Tetragonal CsRbOsCl4Br2 from first principles

This crystal was derived from Rb2RuCl4Br2 (I4/mmm) by replacing 50% of the Rb by Cs in an ordered pattern, then replacing Ru by Os.

How was it computed?
Structure relaxed by PBEsol in our DFT code. Also run on that structure: PBEsol+SOC (VASP). Relaxed separately: the machine-learned potential PET-OMat-S.

Computing times, on virtual CPUs of a shared AMD EPYC server
Method | k-points | One run
PBEsol (our DFT code) | 6×6×6 | 89 s on 1 CPU
PBEsol+SOC (VASP) | 6×6×6 | not given
r2SCAN (our DFT code) | 6×6×6 | 88 s on 1 CPU
MS-PBEl (VASP) | 6×6×6 | not given
HSEsol (VASP) | 3×3×3 | not given
PET-OMat-S | n/a | under 1 s on 1 CPU
One run is the wall time to compute the 9-atom cell from scratch, at fixed geometry with those k-points, plus any analysis of its bands, orbitals and charges, which differs between methods.

The formation energy's elemental references include the Br2 molecule. Bulk CsRbOsCl4Br2 was computed with parallel spins. At its relaxed geometry under PBEsol, the lower of two antiparallel starts ends about 20 meV per magnetic atom higher, and no other order was tried. A review of the runs doubts the band gap from r2SCAN (our DFT code), as the run may have ended in a false, metastable or unconverged electronic or spin state.

Where are the atoms?
{"space_group": "I-4m2 (No. 119)", "abc_angstrom": [7.259, 7.259, 9.982], "angles": [90, 90, 90], "sites": [["Cl", "8g", 0.2267, 0.2267, 0], ["Br", "4e", 0, 0, 0.2482], ["Cs", "2c", 0, 0.5, 0.25], ["Rb", "2d", 0.5, 0, 0.25], ["Os", "2a", 0, 0, 0]]}

What does the calculation predict?
Property | Method and value
Formation energy (eV/atom) | PBEsol gives −1.200, PET-OMat-S gives −1.280
Spin moment per atom (μB) | PBEsol gives 0.22, PBEsol+SOC gives 0.16
Volume per atom (Å³) | PBEsol gives 29.23, PET-OMat-S gives 32.76
Bulk modulus (GPa) | PBEsol gives 12, PET-OMat-S gives 9

It has no band gap in PBEsol, and the states at the Fermi level are mainly Os d and Cl p. The hybrid HSE06 in our DFT code has no result, as its electronic state failed the program's own checks. The hybrid HSE06 in the program VASP has no result, as it failed a test of convergence.

What is known of its stability?
At 0 K, PBEsol finds no imaginary vibration at the zone centre, though r2SCAN in our DFT code finds it unstable, with imaginary vibration at the zone centre (down to 146i cm⁻¹).